Relaxed structures: MoCrPt6

Biaxial strain was applied to MoCrPt6 in the (100) plane. Positive strain is tensile. The atoms and the rest of the lattice relaxed, so that the only stress is the imposed one.

MoCrPt6 (P4/mmm), +1% biaxial strain in the (100) plane, spin-polarized, relaxed in PBEsol (VASP):
{"group": "Pmmm", "cell": {"a": 3.85, "b": 3.933, "c": 7.876}, "sites": [["Cr", "1c", 0, 0, 0.5], ["Mo", "1a", 0, 0, 0], ["Pt", "1f", 0.5, 0.5, 0], ["Pt", "1h", 0.5, 0.5, 0.5], ["Pt", "2r", 0, 0.5, 0.2472], ["Pt", "2s", 0.5, 0, 0.2474]]}

MoCrPt6 (P4/mmm), +1% biaxial strain in the (100) plane, spin-polarized, relaxed in r2SCAN (VASP):
{"group": "Pmmm", "cell": {"a": 3.881, "b": 3.965, "c": 7.943}, "sites": [["Cr", "1c", 0, 0, 0.5], ["Mo", "1a", 0, 0, 0], ["Pt", "1f", 0.5, 0.5, 0], ["Pt", "1h", 0.5, 0.5, 0.5], ["Pt", "2r", 0, 0.5, 0.2459], ["Pt", "2s", 0.5, 0, 0.2457]]}

MoCrPt6 (P4/mmm), +2% biaxial strain in the (100) plane, spin-polarized, relaxed in PBEsol (VASP):
{"group": "Pmmm", "cell": {"a": 3.806, "b": 3.972, "c": 7.954}, "sites": [["Cr", "1c", 0, 0, 0.5], ["Mo", "1a", 0, 0, 0], ["Pt", "1f", 0.5, 0.5, 0], ["Pt", "1h", 0.5, 0.5, 0.5], ["Pt", "2r", 0, 0.5, 0.2467], ["Pt", "2s", 0.5, 0, 0.2471]]}

MoCrPt6 (P4/mmm), +2% biaxial strain in the (100) plane, spin-polarized, relaxed in r2SCAN (VASP):
{"group": "Pmmm", "cell": {"a": 3.836, "b": 4.004, "c": 8.022}, "sites": [["Cr", "1c", 0, 0, 0.5], ["Mo", "1a", 0, 0, 0], ["Pt", "1f", 0.5, 0.5, 0], ["Pt", "1h", 0.5, 0.5, 0.5], ["Pt", "2r", 0, 0.5, 0.2456], ["Pt", "2s", 0.5, 0, 0.2451]]}

MoCrPt6 (P4/mmm), +3% biaxial strain in the (100) plane, spin-polarized, relaxed in PBEsol (VASP):
{"group": "Pmmm", "cell": {"a": 3.76, "b": 4.011, "c": 8.032}, "sites": [["Cr", "1c", 0, 0, 0.5], ["Mo", "1a", 0, 0, 0], ["Pt", "1f", 0.5, 0.5, 0], ["Pt", "1h", 0.5, 0.5, 0.5], ["Pt", "2r", 0, 0.5, 0.2463], ["Pt", "2s", 0.5, 0, 0.2468]]}

MoCrPt6 (P4/mmm), +3% biaxial strain in the (100) plane, spin-polarized, relaxed in r2SCAN (VASP):
{"group": "Pmmm", "cell": {"a": 3.791, "b": 4.043, "c": 8.1}, "sites": [["Cr", "1c", 0, 0, 0.5], ["Mo", "1a", 0, 0, 0], ["Pt", "1f", 0.5, 0.5, 0], ["Pt", "1h", 0.5, 0.5, 0.5], ["Pt", "2r", 0, 0.5, 0.2454], ["Pt", "2s", 0.5, 0, 0.2445]]}

MoCrPt6 (P4/mmm), +3% biaxial strain in the (100) plane, other dimensions held, spin-polarized, relaxed in PBEsol (VASP):
{"group": "Pmmm", "cell": {"a": 3.894, "b": 4.011, "c": 8.032}, "sites": [["Cr", "1c", 0, 0, 0.5], ["Mo", "1a", 0, 0, 0], ["Pt", "1f", 0.5, 0.5, 0], ["Pt", "1h", 0.5, 0.5, 0.5], ["Pt", "2r", 0, 0.5, 0.2451], ["Pt", "2s", 0.5, 0, 0.2448]]}

MoCrPt6 (P4/mmm), +3% biaxial strain in the (100) plane, other dimensions held, spin-polarized, relaxed in r2SCAN (VASP):
{"group": "Pmmm", "cell": {"a": 3.926, "b": 4.043, "c": 8.1}, "sites": [["Cr", "1c", 0, 0, 0.5], ["Mo", "1a", 0, 0, 0], ["Pt", "1f", 0.5, 0.5, 0], ["Pt", "1h", 0.5, 0.5, 0.5], ["Pt", "2r", 0, 0.5, 0.2437], ["Pt", "2s", 0.5, 0, 0.2427]]}
